Relaxed structures: Ga7P2Bi2Sb3

Hydrostatic pressure was applied to Ga7P2Bi2Sb3. The atoms and the lattice relaxed at each pressure.

Ga7P2Bi2Sb3 (R3m), relaxed in optPBE-vdW (VASP):
{"group": "R3m", "cell": {"a": 4.32, "c": 74.227}, "sites": [["Bi", "3a", 0, 0, 0.1467], ["Bi", "3a", 0, 0, 0.4285], ["Ga", "3a", 0, 0, 0.1095], ["Ga", "3a", 0, 0, 0.2516], ["Ga", "3a", 0, 0, 0.3909], ["Ga", "3a", 0, 0, 0.5359], ["Ga", "3a", 0, 0, 0.6753], ["Ga", "3a", 0, 0, 0.828], ["Ga", "3a", 0, 0, 0.9595], ["P", "3a", 0, 0, 0.284], ["P", "3a", 0, 0, 0.8602], ["Sb", "3a", 0, 0, 0.5723], ["Sb", "3a", 0, 0, 0.7117], ["Sb", "3a", 0, 0, 0.9961]]}

Ga7P2Bi2Sb3 (R3m), at 2 GPa, relaxed in r2SCAN (VASP):
{"group": "R3m", "cell": {"a": 4.198, "c": 72.219}, "sites": [["Bi", "3a", 0, 0, 0.1466], ["Bi", "3a", 0, 0, 0.4284], ["Ga", "3a", 0, 0, 0.1095], ["Ga", "3a", 0, 0, 0.2516], ["Ga", "3a", 0, 0, 0.3911], ["Ga", "3a", 0, 0, 0.5358], ["Ga", "3a", 0, 0, 0.6753], ["Ga", "3a", 0, 0, 0.8279], ["Ga", "3a", 0, 0, 0.9595], ["P", "3a", 0, 0, 0.2841], ["P", "3a", 0, 0, 0.8602], ["Sb", "3a", 0, 0, 0.5722], ["Sb", "3a", 0, 0, 0.7117], ["Sb", "3a", 0, 0, 0.996]]}

Ga7P2Bi2Sb3 (R3m), at 2 GPa, relaxed in PBEsol (VASP):
{"group": "R3m", "cell": {"a": 4.182, "c": 71.969}, "sites": [["Bi", "3a", 0, 0, 0.1467], ["Bi", "3a", 0, 0, 0.4284], ["Ga", "3a", 0, 0, 0.1096], ["Ga", "3a", 0, 0, 0.2517], ["Ga", "3a", 0, 0, 0.391], ["Ga", "3a", 0, 0, 0.5358], ["Ga", "3a", 0, 0, 0.6753], ["Ga", "3a", 0, 0, 0.8281], ["Ga", "3a", 0, 0, 0.9594], ["P", "3a", 0, 0, 0.2842], ["P", "3a", 0, 0, 0.8604], ["Sb", "3a", 0, 0, 0.5722], ["Sb", "3a", 0, 0, 0.7116], ["Sb", "3a", 0, 0, 0.9959]]}

Ga7P2Bi2Sb3 (R3m), at 2 GPa, relaxed in optPBE-vdW (VASP):
{"group": "R3m", "cell": {"a": 4.261, "c": 73.283}, "sites": [["Bi", "3a", 0, 0, 0.5716], ["Bi", "3a", 0, 0, 0.8533], ["Ga", "3a", 0, 0, 0.0406], ["Ga", "3a", 0, 0, 0.172], ["Ga", "3a", 0, 0, 0.3248], ["Ga", "3a", 0, 0, 0.4641], ["Ga", "3a", 0, 0, 0.609], ["Ga", "3a", 0, 0, 0.7484], ["Ga", "3a", 0, 0, 0.8904], ["P", "3a", 0, 0, 0.1397], ["P", "3a", 0, 0, 0.7159], ["Sb", "3a", 0, 0, 0.004], ["Sb", "3a", 0, 0, 0.2884], ["Sb", "3a", 0, 0, 0.4278]]}

Ga7P2Bi2Sb3 (R3m), at 4 GPa, relaxed in r2SCAN (VASP):
{"group": "R3m", "cell": {"a": 4.156, "c": 71.568}, "sites": [["Bi", "3a", 0, 0, 0.1466], ["Bi", "3a", 0, 0, 0.4284], ["Ga", "3a", 0, 0, 0.1096], ["Ga", "3a", 0, 0, 0.2516], ["Ga", "3a", 0, 0, 0.3911], ["Ga", "3a", 0, 0, 0.5358], ["Ga", "3a", 0, 0, 0.6753], ["Ga", "3a", 0, 0, 0.828], ["Ga", "3a", 0, 0, 0.9594], ["P", "3a", 0, 0, 0.2842], ["P", "3a", 0, 0, 0.8603], ["Sb", "3a", 0, 0, 0.5721], ["Sb", "3a", 0, 0, 0.7117], ["Sb", "3a", 0, 0, 0.9959]]}

Ga7P2Bi2Sb3 (R3m), at 4 GPa, relaxed in PBEsol (VASP):
{"group": "R3m", "cell": {"a": 4.139, "c": 71.303}, "sites": [["Bi", "3a", 0, 0, 0.1467], ["Bi", "3a", 0, 0, 0.4283], ["Ga", "3a", 0, 0, 0.1096], ["Ga", "3a", 0, 0, 0.2517], ["Ga", "3a", 0, 0, 0.391], ["Ga", "3a", 0, 0, 0.5357], ["Ga", "3a", 0, 0, 0.6753], ["Ga", "3a", 0, 0, 0.8281], ["Ga", "3a", 0, 0, 0.9593], ["P", "3a", 0, 0, 0.2843], ["P", "3a", 0, 0, 0.8605], ["Sb", "3a", 0, 0, 0.5721], ["Sb", "3a", 0, 0, 0.7115], ["Sb", "3a", 0, 0, 0.9958]]}

Ga7P2Bi2Sb3 (R3m), at 4 GPa, relaxed in optPBE-vdW (VASP):
{"group": "R3m", "cell": {"a": 4.211, "c": 72.505}, "sites": [["Bi", "3a", 0, 0, 0.5717], ["Bi", "3a", 0, 0, 0.8533], ["Ga", "3a", 0, 0, 0.0406], ["Ga", "3a", 0, 0, 0.1719], ["Ga", "3a", 0, 0, 0.3248], ["Ga", "3a", 0, 0, 0.4642], ["Ga", "3a", 0, 0, 0.609], ["Ga", "3a", 0, 0, 0.7483], ["Ga", "3a", 0, 0, 0.8904], ["P", "3a", 0, 0, 0.1396], ["P", "3a", 0, 0, 0.7158], ["Sb", "3a", 0, 0, 0.0041], ["Sb", "3a", 0, 0, 0.2884], ["Sb", "3a", 0, 0, 0.4278]]}

Ga7P2Bi2Sb3 (R3m), at 6 GPa, relaxed in r2SCAN (VASP):
{"group": "R3m", "cell": {"a": 4.119, "c": 70.993}, "sites": [["Bi", "3a", 0, 0, 0.5716], ["Bi", "3a", 0, 0, 0.8534], ["Ga", "3a", 0, 0, 0.0407], ["Ga", "3a", 0, 0, 0.172], ["Ga", "3a", 0, 0, 0.3247], ["Ga", "3a", 0, 0, 0.4643], ["Ga", "3a", 0, 0, 0.6089], ["Ga", "3a", 0, 0, 0.7483], ["Ga", "3a", 0, 0, 0.8903], ["P", "3a", 0, 0, 0.1396], ["P", "3a", 0, 0, 0.7158], ["Sb", "3a", 0, 0, 0.0041], ["Sb", "3a", 0, 0, 0.2884], ["Sb", "3a", 0, 0, 0.4279]]}

Ga7P2Bi2Sb3 (R3m), at 6 GPa, relaxed in PBEsol (VASP):
{"group": "R3m", "cell": {"a": 4.102, "c": 70.736}, "sites": [["Bi", "3a", 0, 0, 0.5717], ["Bi", "3a", 0, 0, 0.8534], ["Ga", "3a", 0, 0, 0.0408], ["Ga", "3a", 0, 0, 0.1718], ["Ga", "3a", 0, 0, 0.3248], ["Ga", "3a", 0, 0, 0.4643], ["Ga", "3a", 0, 0, 0.609], ["Ga", "3a", 0, 0, 0.7483], ["Ga", "3a", 0, 0, 0.8903], ["P", "3a", 0, 0, 0.1394], ["P", "3a", 0, 0, 0.7157], ["Sb", "3a", 0, 0, 0.0043], ["Sb", "3a", 0, 0, 0.2885], ["Sb", "3a", 0, 0, 0.4279]]}

Ga7P2Bi2Sb3 (R3m), at 6 GPa, relaxed in optPBE-vdW (VASP):
{"group": "R3m", "cell": {"a": 4.168, "c": 71.851}, "sites": [["Bi", "3a", 0, 0, 0.1466], ["Bi", "3a", 0, 0, 0.4283], ["Ga", "3a", 0, 0, 0.1097], ["Ga", "3a", 0, 0, 0.2517], ["Ga", "3a", 0, 0, 0.391], ["Ga", "3a", 0, 0, 0.5358], ["Ga", "3a", 0, 0, 0.6752], ["Ga", "3a", 0, 0, 0.8282], ["Ga", "3a", 0, 0, 0.9593], ["P", "3a", 0, 0, 0.2843], ["P", "3a", 0, 0, 0.8605], ["Sb", "3a", 0, 0, 0.5721], ["Sb", "3a", 0, 0, 0.7115], ["Sb", "3a", 0, 0, 0.9958]]}

Ga7P2Bi2Sb3 (R3m), at 8 GPa, relaxed in r2SCAN (VASP):
{"group": "R3m", "cell": {"a": 4.086, "c": 70.482}, "sites": [["Bi", "3a", 0, 0, 0.1466], ["Bi", "3a", 0, 0, 0.4283], ["Ga", "3a", 0, 0, 0.1097], ["Ga", "3a", 0, 0, 0.2517], ["Ga", "3a", 0, 0, 0.3911], ["Ga", "3a", 0, 0, 0.5356], ["Ga", "3a", 0, 0, 0.6753], ["Ga", "3a", 0, 0, 0.8281], ["Ga", "3a", 0, 0, 0.9593], ["P", "3a", 0, 0, 0.2843], ["P", "3a", 0, 0, 0.8605], ["Sb", "3a", 0, 0, 0.572], ["Sb", "3a", 0, 0, 0.7116], ["Sb", "3a", 0, 0, 0.9958]]}

Ga7P2Bi2Sb3 (R3m), at 8 GPa, relaxed in PBEsol (VASP):
{"group": "R3m", "cell": {"a": 4.068, "c": 70.212}, "sites": [["Bi", "3a", 0, 0, 0.1466], ["Bi", "3a", 0, 0, 0.4282], ["Ga", "3a", 0, 0, 0.1097], ["Ga", "3a", 0, 0, 0.2518], ["Ga", "3a", 0, 0, 0.3911], ["Ga", "3a", 0, 0, 0.5356], ["Ga", "3a", 0, 0, 0.6752], ["Ga", "3a", 0, 0, 0.8283], ["Ga", "3a", 0, 0, 0.9591], ["P", "3a", 0, 0, 0.2844], ["P", "3a", 0, 0, 0.8607], ["Sb", "3a", 0, 0, 0.572], ["Sb", "3a", 0, 0, 0.7115], ["Sb", "3a", 0, 0, 0.9957]]}

Ga7P2Bi2Sb3 (R3m), at 8 GPa, relaxed in optPBE-vdW (VASP):
{"group": "R3m", "cell": {"a": 4.13, "c": 71.259}, "sites": [["Bi", "3a", 0, 0, 0.5718], ["Bi", "3a", 0, 0, 0.8534], ["Ga", "3a", 0, 0, 0.0408], ["Ga", "3a", 0, 0, 0.1718], ["Ga", "3a", 0, 0, 0.3248], ["Ga", "3a", 0, 0, 0.4643], ["Ga", "3a", 0, 0, 0.609], ["Ga", "3a", 0, 0, 0.7483], ["Ga", "3a", 0, 0, 0.8903], ["P", "3a", 0, 0, 0.1394], ["P", "3a", 0, 0, 0.7157], ["Sb", "3a", 0, 0, 0.0043], ["Sb", "3a", 0, 0, 0.2885], ["Sb", "3a", 0, 0, 0.4279]]}
